Computed properties of RuPdGe2 (P21)

The starting structure is that of CoSi (P2_13), with Co replaced by equal parts of Ru and Pd and Si replaced by Ge in one ordered arrangement.

Method
VASP relaxed the cell in PBE, with PBE PAW potentials (Ge_d, Ru_pv, Pd), a 500 eV cutoff, Gaussian smearing of 0.1 eV. A copy was also relaxed with the machine-learned potential MACE-MPA-0.

Computing times, on virtual CPUs of a shared server
Method | k-points | One run
PBE (VASP) | 7×7×7 | 3.1 min on 2 CPUs
MACE-MPA-0 | n/a | under 1 s on 1 CPU
One run is the wall time to compute the 8-atom cell from scratch, at fixed geometry with those k-points, plus any analysis of its bands, orbitals and charges, which differs between methods.

The density of states is a broadened average over interpolated bands, and can be 20% or more from the value at the Fermi level itself. The orbitals' densities at the program's own Fermi level add up to more than the PBE density of states. Two such values in three are over 10% too low, and some by half.

Properties
Property | Method and value
Formation energy (eV/atom) | PBE gives −0.307, MACE-MPA-0 gives −0.343
Volume per atom (Å³) | PBE gives 15.10, MACE-MPA-0 gives 14.90
Bulk modulus (GPa) | MACE-MPA-0 gives 124
Density of states at E_F (states/eV per atom) | PBE gives 0.19

It has no band gap in PBE, and the states at the Fermi level are mainly Ru d and Pd d.

Stability
At 0 K, MACE-MPA-0 finds no imaginary vibration in a supercell of 64 atoms.

Structure
The crystal is monoclinic (P21). Its primitive cell in JSON:
{"lattice_angstrom": [[0.133, 0.0, -4.997], [0.0, 4.9436, 0.0], [4.8907, 0.0, 0.0]], "species": ["Ge", "Ge", "Ge", "Ge", "Ru", "Ru", "Pd", "Pd"], "fractional": [[0.9066, 0.3358, 0.3515], [0.0934, 0.8358, 0.6485], [0.4272, 0.6569, 0.1638], [0.5728, 0.1569, 0.8362], [0.6242, 0.6371, 0.6425], [0.3758, 0.1371, 0.3575], [0.1065, 0.3702, 0.8672], [0.8935, 0.8702, 0.1328]]}